Ta4W3Mo4 (C2/m)

The starting structure is a calculated one from the Alexandria database (agm005703594).

We optimised the atoms and lattice with plane-wave r2SCAN in our DFT code, keeping the symmetry. We then ran the hybrid HSE06 (our DFT code) on the result. For comparison we relaxed it with PBEsol (our DFT code) and the machine-learned potential PET-OMAD-S.

Computing times, on virtual CPUs of a shared AMD EPYC server
Method | k-points | One run
r2SCAN (our DFT code) | 11×7×7 | 1.8 min on 2 CPUs
r2SCAN (VASP) | 11×7×7 | not given
PBEsol (our DFT code) | 11×7×7 | 2.4 min on 1 CPU
r2SCAN+SOC (our DFT code) | 11×7×7 | 2.9 min on 8 CPUs
HSE06 (our DFT code) | 10×7×7 | 96 s on 16 CPUs
PET-OMAD-S | n/a | under 1 s on 1 CPU
PBEsol+DMFT (w2dynamics) | 12×8×8 | not given
One run is the wall time to compute the 11-atom cell from scratch, at fixed geometry with those k-points, plus any analysis of its bands, orbitals and charges, which differs between methods. DMFT's k-points and times are for primitive cells, which can have fewer atoms, and one run covers its bands and all the iterations of its loop.

HSE06 tends to make a metal's bands too wide and its moments too large, so a GGA is often nearer to measurement. The density of states is a broadened average over interpolated bands, and can be 20% or more from the value at the Fermi level itself.

The crystal is monoclinic (C2/m). Its primitive cell in fractional coordinates:
a, b, c = 2.799, 4.51, 14.527 Å; α, β, γ = 98.93°, 93.39°, 90°
Mo 0.5539 0.8193 0.6387
Mo 0.4461 0.1807 0.3613
Mo 0.3575 0.545 0.09
Mo 0.6425 0.455 0.91
Ta 0.2825 0.91 0.82
Ta 0.7175 0.09 0.18
Ta 0.8011 0.7267 0.4534
Ta 0.1989 0.2733 0.5466
W 0 0 0
W 0.101 0.6354 0.2707
W 0.899 0.3646 0.7293

At 0 K, PBEsol finds no imaginary vibration at the zone centre.

Formation energy (eV/atom): r2SCAN gives −0.099, PBEsol gives −0.100, PET-OMAD-S gives −0.078
Volume per atom (Å³): r2SCAN gives 16.44, PBEsol gives 16.14, PET-OMAD-S gives 16.18
Bulk modulus (GPa): PET-OMAD-S gives 240
Density of states within 0.4 eV of E_F (states/eV per atom): r2SCAN gives 0.53, HSE06 gives 0.44, PBEsol gives 0.53
Highest phonon at Γ (cm⁻¹): PBEsol gives 236, PET-OMAD-S gives 230

It has no band gap in r2SCAN, and the states at the Fermi level are mainly Ta d and Mo d. It has none in HSE06 either. Dynamical mean-field theory (PBEsol+DMFT in w2dynamics; U = 3.2 eV and J = 0.53 eV on Mo d) describes the paramagnet at 600 K. Such results depend on U and J. The paramagnet is a Fermi liquid. It has a mass enhancement of 1.0 and no large unscreened d moment.